Fe3Mo (Fm-3m)

This crystal was modelled from Mo (Im-3m) by replacing 75% of the Mo by Fe in an ordered pattern.

How was it computed?
Quantum ESPRESSO relaxed the cell in PBE, with SPMS 1.0 norm-conserving PBE pseudopotentials, cutoffs of 60 Ry for the orbitals and 240 Ry for the density, and Gaussian smearing of 0.1 eV. A copy was also relaxed with the machine-learned potential SevenNet-0 and PBEsol (VASP).

Computing times, on virtual CPUs of a shared server
Method | k-points | One run
PBE (Quantum ESPRESSO) | 12×12×12 | 2 min on 6 CPUs
PBEsol (VASP) | 12×12×12 | not given
SevenNet-0 | n/a | under 1 s on 1 CPU
One run is the wall time to compute the 4-atom cell from scratch, at fixed geometry with those k-points, plus any analysis of its bands, orbitals and charges, which differs between methods.

The density of states is a broadened average over interpolated bands, and can be 20% or more from the value at the Fermi level itself. Bulk Fe3Mo was computed with parallel spins. At its relaxed geometry under PBE, the lower of two antiparallel starts ends about 85 meV per magnetic atom higher, and no other order was tried.

Where are the atoms?
Cubic, Fm-3m (No. 225), with a = 5.852 Å
Mo 4a (0, 0, 0)
Fe 8c (1/4, 1/4, 1/4), 4b (0, 0, 1/2)

What is known of its stability?
At 0 K, PBE finds no imaginary vibration at the zone centre. In PBE it is unstable against its elements.

What does the calculation predict?
Formation energy (eV/atom): PBE gives 0.058, SevenNet-0 gives −0.014, PBEsol gives 0.047
Spin moment per atom (μB): PBE gives 1.50, PBEsol gives 1.39
Volume per atom (Å³): PBE gives 12.53, SevenNet-0 gives 12.31, PBEsol gives 11.88
Bulk modulus (GPa): SevenNet-0 gives 200
Density of states within 0.4 eV of E_F (states/eV per atom): PBE gives 0.87, PBEsol gives 0.93

It has no band gap in PBE, and the states at the Fermi level are mainly Fe d and Mo d.